Computed properties of Pt3Ni3Sn2 (P-4m2)

This crystal was derived from Pt3Ni3Sb2 (P-4m2; itself made from Ni3Fe by substitution) by replacing Sb by Pb, then replacing Pb by Sn.

Structure relaxed by PBEsol in the program Quantum ESPRESSO. Relaxed separately: the machine-learned potential PET-OMat-S and RPBE (VASP).

Computing times, on virtual CPUs of a shared server
Method | k-points | One run
PBEsol (Quantum ESPRESSO) | 9×9×5 | 2.4 min on 8 CPUs
RPBE (VASP) | 9×9×5 | not given
r2SCAN (VASP) | 9×9×5 | not given
PET-OMat-S | n/a | under 1 s on 1 CPU
One run is the wall time to compute the 8-atom cell from scratch, at fixed geometry with those k-points, plus any analysis of its bands, orbitals and charges, which differs between methods.

The density of states is a broadened average over interpolated bands, and can be 20% or more from the value at the Fermi level itself. The orbitals' densities at the program's own Fermi level add up to more than the PBEsol density of states. Two such values in three are over 10% too low, and some by half. The properties listed below are for a state with no moment on Ni.

The crystal is tetragonal (P-4m2). Its primitive cell in extended XYZ format, in Å:
8
Lattice="3.8427 0 0 0 3.8427 0 0 0 7.7786" pbc="T T T"
Ni 1.921 0 1.993
Ni 1.921 1.921 3.889
Ni 0 1.921 5.786
Sn 0 0 0
Sn 0 0 3.889
Pt 1.921 1.921 0
Pt 0 1.921 2.031
Pt 1.921 0 5.747

At 0 K, PET-OMat-S finds no imaginary vibration in a supercell of 32 atoms.

Formation energy (eV/atom): PBEsol gives −0.331, PET-OMat-S gives −0.307, RPBE gives −0.297
Volume per atom (Å³): PBEsol gives 14.36, PET-OMat-S gives 14.96, RPBE gives 15.35
Bulk modulus (GPa): PET-OMat-S gives 178
Density of states at E_F (states/eV per atom): PBEsol gives 0.40, RPBE gives 0.42

It has no band gap in PBEsol, and the states at the Fermi level are mainly Ni d and Pt d.